Relaxed structures: Mo2SSe3

In Mo2SSe3, one S atom in 6 was replaced by P or Cl. All runs used one cell of 36 atoms, in which the atoms and the lattice relaxed.

P substituting for S in Mo2SSe3 (P-6m2), 1 in 6, relaxed in PBE+D3(BJ) (VASP):
{"group": "P31m", "cell": {"a": 5.634, "c": 24.767}, "sites": [["Mo", "1a", 0, 0, 0.2566], ["Mo", "1a", 0, 0, 0.7429], ["Mo", "2b", "1/3", "2/3", 0.2566], ["Mo", "2b", "1/3", "2/3", 0.7425], ["Mo", "3c", 0, 0.3333, 0.9995], ["Mo", "3c", 0, 0.3334, 0.5011], ["P", "1a", 0, 0, 0.564], ["S", "1a", 0, 0, 0.4403], ["S", "2b", "1/3", "2/3", 0.4398], ["S", "2b", "1/3", "2/3", 0.5625], ["Se", "1a", 0, 0, 0.0675], ["Se", "1a", 0, 0, 0.9315], ["Se", "2b", "1/3", "2/3", 0.0674], ["Se", "2b", "1/3", "2/3", 0.9315], ["Se", "3c", 0, 0.3311, 0.6747], ["Se", "3c", 0, 0.3332, 0.3244], ["Se", "3c", 0, 0.3334, 0.1886], ["Se", "3c", 0, 0.334, 0.8106]]}

Cl substituting for S in Mo2SSe3 (P-6m2), 1 in 6, spin-polarized, relaxed in PBE+D3(BJ) (VASP):
{"group": "P31m", "cell": {"a": 5.633, "c": 25.134}, "sites": [["Cl", "1a", 0, 0, 0.4367], ["Mo", "1a", 0, 0, 0.2537], ["Mo", "1a", 0, 0, 0.746], ["Mo", "2b", "1/3", "2/3", 0.2537], ["Mo", "2b", "1/3", "2/3", 0.7459], ["Mo", "3c", 0, 0.6555, 0.5012], ["Mo", "3c", 0, 0.6666, 0.9998], ["S", "1a", 0, 0, 0.5594], ["S", "2b", "1/3", "2/3", 0.4398], ["S", "2b", "1/3", "2/3", 0.5628], ["Se", "1a", 0, 0, 0.0669], ["Se", "1a", 0, 0, 0.9328], ["Se", "2b", "1/3", "2/3", 0.0669], ["Se", "2b", "1/3", "2/3", 0.9328], ["Se", "3c", 0, 0.6663, 0.3207], ["Se", "3c", 0, 0.6665, 0.813], ["Se", "3c", 0, 0.6666, 0.1866], ["Se", "3c", 0, 0.6669, 0.6789]]}
